Relaxed structures: Sn8S2Se3Te3

Biaxial strain was applied to Sn8S2Se3Te3 in the (010) plane. Positive strain is tensile. Indices refer to the conventional cell of the ordered crystal (Pmm2). On the tetragonal axes of the simpler crystal in which Se and Te aren't told apart, (010) is of the type {100}. The atoms and the rest of the lattice relaxed, so that the only stress is the imposed one.

Sn8S2Se3Te3 (Pmm2), -2% biaxial strain in the (010) plane, relaxed in PBE (VASP):
{"group": "Pmm2", "cell": {"a": 4.26, "b": 8.803, "c": 12.322}, "sites": [["S", "2g", 0, 0.2505, 0.4924], ["Se", "1d", 0.5, 0.5, 0.7436], ["Se", "2g", 0, 0.2504, 0.9886], ["Sn", "1c", 0.5, 0, 0.4994], ["Sn", "1c", 0.5, 0, 0.9967], ["Sn", "1d", 0.5, 0.5, 0.5073], ["Sn", "1d", 0.5, 0.5, 0.9942], ["Sn", "2g", 0, 0.2507, 0.274], ["Sn", "2g", 0, 0.2612, 0.7582], ["Te", "1c", 0.5, 0, 0.2439], ["Te", "1c", 0.5, 0, 0.7434], ["Te", "1d", 0.5, 0.5, 0.2449]]}

Sn8S2Se3Te3 (Pmm2), -1% biaxial strain in the (010) plane, relaxed in PBE (VASP):
{"group": "Pmm2", "cell": {"a": 4.303, "b": 8.746, "c": 12.448}, "sites": [["S", "2g", 0, 0.2504, 0.4917], ["Se", "1d", 0.5, 0.5, 0.7423], ["Se", "2g", 0, 0.2504, 0.9868], ["Sn", "1c", 0.5, 0, 0.4998], ["Sn", "1c", 0.5, 0, 0.9967], ["Sn", "1d", 0.5, 0.5, 0.5081], ["Sn", "1d", 0.5, 0.5, 0.9952], ["Sn", "2g", 0, 0.2506, 0.276], ["Sn", "2g", 0, 0.2613, 0.7593], ["Te", "1c", 0.5, 0, 0.2433], ["Te", "1c", 0.5, 0, 0.7427], ["Te", "1d", 0.5, 0.5, 0.2442]]}

Sn8S2Se3Te3 (Pmm2), +1% biaxial strain in the (010) plane, relaxed in PBE (VASP):
{"group": "Pmm2", "cell": {"a": 4.39, "b": 8.635, "c": 12.7}, "sites": [["S", "2g", 0, 0.2501, 0.4907], ["Se", "1d", 0.5, 0.5, 0.7382], ["Se", "2g", 0, 0.2505, 0.9831], ["Sn", "1c", 0.5, 0, 0.5013], ["Sn", "1c", 0.5, 0, 0.9977], ["Sn", "1d", 0.5, 0.5, 0.5112], ["Sn", "1d", 0.5, 0.5, 0.9984], ["Sn", "2g", 0, 0.2504, 0.2798], ["Sn", "2g", 0, 0.2614, 0.7612], ["Te", "1c", 0.5, 0, 0.2414], ["Te", "1c", 0.5, 0, 0.7408], ["Te", "1d", 0.5, 0.5, 0.2415]]}

Sn8S2Se3Te3 (Pmm2), +2% biaxial strain in the (010) plane, relaxed in PBE (VASP):
{"group": "Pmm2", "cell": {"a": 4.434, "b": 8.582, "c": 12.825}, "sites": [["S", "2g", 0, 0.2498, 0.4902], ["Se", "1d", 0.5, 0.5, 0.7357], ["Se", "2g", 0, 0.2505, 0.9813], ["Sn", "1c", 0.5, 0, 0.5024], ["Sn", "1c", 0.5, 0, 0.9987], ["Sn", "1d", 0.5, 0.5, 0.0005], ["Sn", "1d", 0.5, 0.5, 0.5126], ["Sn", "2g", 0, 0.2503, 0.2818], ["Sn", "2g", 0, 0.2614, 0.7619], ["Te", "1c", 0.5, 0, 0.2402], ["Te", "1c", 0.5, 0, 0.7395], ["Te", "1d", 0.5, 0.5, 0.24]]}

Sn8S2Se3Te3 (Pmm2), +2% biaxial strain in the (010) plane, other dimensions held, relaxed in PBE (VASP):
{"group": "Pmm2", "cell": {"a": 4.434, "b": 8.69, "c": 12.825}, "sites": [["S", "2g", 0, 0.2497, 0.4897], ["Se", "1d", 0.5, 0.5, 0.7354], ["Se", "2g", 0, 0.2505, 0.9813], ["Sn", "1c", 0.5, 0, 0.5026], ["Sn", "1c", 0.5, 0, 0.9992], ["Sn", "1d", 0.5, 0.5, 0.001], ["Sn", "1d", 0.5, 0.5, 0.513], ["Sn", "2g", 0, 0.2503, 0.2815], ["Sn", "2g", 0, 0.2611, 0.7621], ["Te", "1c", 0.5, 0, 0.2402], ["Te", "1c", 0.5, 0, 0.7393], ["Te", "1d", 0.5, 0.5, 0.2402]]}
